Relaxed structures: Y2Sc5InN8

One point defect at a time was put into Y2Sc5InN8: N vacancy (next to 2 In, 2 Sc and 2 Y); In-on-Sc antisite (site 2 of 2); Y vacancy (site 2 of 2). The perfect cell has 32 atoms. Its lattice was held, and the atoms relaxed.

Y2Sc5InN8 (P4/mmm), relaxed in r2SCAN+D3(BJ)-ATM:
{"group": "P4/mmm", "cell": {"a": 4.633, "c": 9.195}, "sites": [["In", "1c", 0.5, 0.5, 0], ["N", "2e", 0, 0.5, 0.5], ["N", "2f", 0, 0.5, 0], ["N", "2g", 0, 0, 0.2578], ["N", "2h", 0.5, 0.5, 0.2485], ["Sc", "1b", 0, 0, 0.5], ["Sc", "4i", 0, 0.5, 0.2513], ["Y", "1a", 0, 0, 0], ["Y", "1d", 0.5, 0.5, 0.5]]}

A neutral N vacancy (next to 2 In, 2 Sc and 2 Y) in Y2Sc5InN8 (P4/mmm), 32-atom cell, relaxed in r2SCAN:
{"group": "Fmmm", "cell": {"a": 9.29, "b": 9.29, "c": 18.433}, "sites": [["In", "8g", 0.242, 0, 0.5], ["N", "4a", 0, 0, 0], ["N", "8e", 0.25, 0.25, 0], ["N", "8f", 0.25, 0.25, 0.25], ["N", "8i", 0, 0, 0.2503], ["N", "16m", 0, 0.2485, 0.3716], ["N", "16n", 0.2493, 0, 0.3755], ["Sc", "8c", 0, 0.25, 0.25], ["Sc", "8i", 0, 0, 0.1262], ["Sc", "8i", 0, 0, 0.3676], ["Sc", "16j", 0.25, 0.25, 0.1263], ["Y", "8d", 0.25, 0, 0.25], ["Y", "8h", 0, 0.2435, 0]]}

A neutral N vacancy (next to 2 In, 2 Sc and 2 Y) in Y2Sc5InN8 (P4/mmm), 32-atom cell, relaxed in PBEsol:
{"group": "Fmmm", "cell": {"a": 9.228, "b": 9.228, "c": 18.323}, "sites": [["In", "8g", 0.2409, 0, 0.5], ["N", "4a", 0, 0, 0], ["N", "8e", 0.25, 0.25, 0], ["N", "8f", 0.25, 0.25, 0.25], ["N", "8i", 0, 0, 0.2503], ["N", "16m", 0, 0.2486, 0.3717], ["N", "16n", 0.2492, 0, 0.375], ["Sc", "8c", 0, 0.25, 0.25], ["Sc", "8i", 0, 0, 0.1263], ["Sc", "8i", 0, 0, 0.3677], ["Sc", "16j", 0.25, 0.25, 0.1264], ["Y", "8d", 0.25, 0, 0.25], ["Y", "8h", 0, 0.2432, 0]]}

A neutral N vacancy (next to 2 In, 2 Sc and 2 Y) in Y2Sc5InN8 (P4/mmm), 32-atom cell, relaxed in r2SCAN+D3(BJ)-ATM:
{"group": "Fmmm", "cell": {"a": 9.267, "b": 9.267, "c": 18.389}, "sites": [["In", "8g", 0.2419, 0, 0.5], ["N", "4a", 0, 0, 0], ["N", "8e", 0.25, 0.25, 0], ["N", "8f", 0.25, 0.25, 0.25], ["N", "8i", 0, 0, 0.2502], ["N", "16m", 0, 0.2485, 0.3717], ["N", "16n", 0.2493, 0, 0.3756], ["Sc", "8c", 0, 0.25, 0.25], ["Sc", "8i", 0, 0, 0.1261], ["Sc", "8i", 0, 0, 0.3677], ["Sc", "16j", 0.25, 0.25, 0.1263], ["Y", "8d", 0.25, 0, 0.25], ["Y", "8h", 0, 0.2438, 0]]}

A neutral In-on-Sc antisite (site 2 of 2) in Y2Sc5InN8 (P4/mmm), 32-atom cell, relaxed in r2SCAN:
{"group": "I4/mmm", "cell": {"a": 6.569, "c": 18.433}, "sites": [["In", "2b", 0, 0, 0.5], ["In", "4d", 0, 0.5, 0.25], ["N", "4e", 0, 0, 0.1224], ["N", "4e", 0, 0, 0.3767], ["N", "8f", 0.25, 0.25, 0.25], ["N", "8g", 0, 0.5, 0.1256], ["N", "8h", 0.2425, 0.2425, 0], ["Sc", "2a", 0, 0, 0], ["Sc", "16m", 0.2488, 0.2488, 0.1246], ["Y", "4c", 0, 0.5, 0], ["Y", "4e", 0, 0, 0.2505]]}

A neutral In-on-Sc antisite (site 2 of 2) in Y2Sc5InN8 (P4/mmm), 32-atom cell, relaxed in PBEsol:
{"group": "I4/mmm", "cell": {"a": 6.525, "c": 18.323}, "sites": [["In", "2b", 0, 0, 0.5], ["In", "4d", 0, 0.5, 0.25], ["N", "4e", 0, 0, 0.1227], ["N", "4e", 0, 0, 0.3762], ["N", "8f", 0.25, 0.25, 0.25], ["N", "8g", 0, 0.5, 0.1251], ["N", "8h", 0.2415, 0.2415, 0], ["Sc", "2a", 0, 0, 0], ["Sc", "16m", 0.2487, 0.2487, 0.1246], ["Y", "4c", 0, 0.5, 0], ["Y", "4e", 0, 0, 0.2505]]}

A neutral In-on-Sc antisite (site 2 of 2) in Y2Sc5InN8 (P4/mmm), 32-atom cell, relaxed in r2SCAN+D3(BJ)-ATM:
{"group": "I4/mmm", "cell": {"a": 6.553, "c": 18.389}, "sites": [["In", "2b", 0, 0, 0.5], ["In", "4d", 0, 0.5, 0.25], ["N", "4e", 0, 0, 0.1224], ["N", "4e", 0, 0, 0.3767], ["N", "8f", 0.25, 0.25, 0.25], ["N", "8g", 0, 0.5, 0.1256], ["N", "8h", 0.2425, 0.2425, 0], ["Sc", "2a", 0, 0, 0], ["Sc", "16m", 0.2488, 0.2488, 0.1247], ["Y", "4c", 0, 0.5, 0], ["Y", "4e", 0, 0, 0.2505]]}

A neutral Y vacancy (site 2 of 2) in Y2Sc5InN8 (P4/mmm), 32-atom cell, relaxed in r2SCAN:
{"group": "I4/mmm", "cell": {"a": 6.569, "c": 18.433}, "sites": [["In", "4e", 0, 0, 0.2469], ["N", "4e", 0, 0, 0.1256], ["N", "4e", 0, 0, 0.3694], ["N", "8f", 0.25, 0.25, 0.25], ["N", "8g", 0, 0.5, 0.1196], ["N", "8h", 0.2436, 0.2436, 0], ["Sc", "4c", 0, 0.5, 0], ["Sc", "16m", 0.2428, 0.2428, 0.3802], ["Y", "2a", 0, 0, 0], ["Y", "4d", 0, 0.5, 0.25]]}

A neutral Y vacancy (site 2 of 2) in Y2Sc5InN8 (P4/mmm), 32-atom cell, relaxed in PBEsol:
{"group": "I4/mmm", "cell": {"a": 6.525, "c": 18.323}, "sites": [["In", "4e", 0, 0, 0.2471], ["N", "4e", 0, 0, 0.1252], ["N", "4e", 0, 0, 0.3702], ["N", "8f", 0.25, 0.25, 0.25], ["N", "8g", 0, 0.5, 0.1198], ["N", "8h", 0.244, 0.244, 0], ["Sc", "4c", 0, 0.5, 0], ["Sc", "16m", 0.2429, 0.2429, 0.3802], ["Y", "2a", 0, 0, 0], ["Y", "4d", 0, 0.5, 0.25]]}

A neutral Y vacancy (site 2 of 2) in Y2Sc5InN8 (P4/mmm), 32-atom cell, relaxed in r2SCAN+D3(BJ)-ATM:
{"group": "I4/mmm", "cell": {"a": 6.553, "c": 18.389}, "sites": [["In", "4e", 0, 0, 0.2469], ["N", "4e", 0, 0, 0.1257], ["N", "4e", 0, 0, 0.3695], ["N", "8f", 0.25, 0.25, 0.25], ["N", "8g", 0, 0.5, 0.1197], ["N", "8h", 0.2439, 0.2439, 0], ["Sc", "4c", 0, 0.5, 0], ["Sc", "16m", 0.2428, 0.2428, 0.3801], ["Y", "2a", 0, 0, 0], ["Y", "4d", 0, 0.5, 0.25]]}
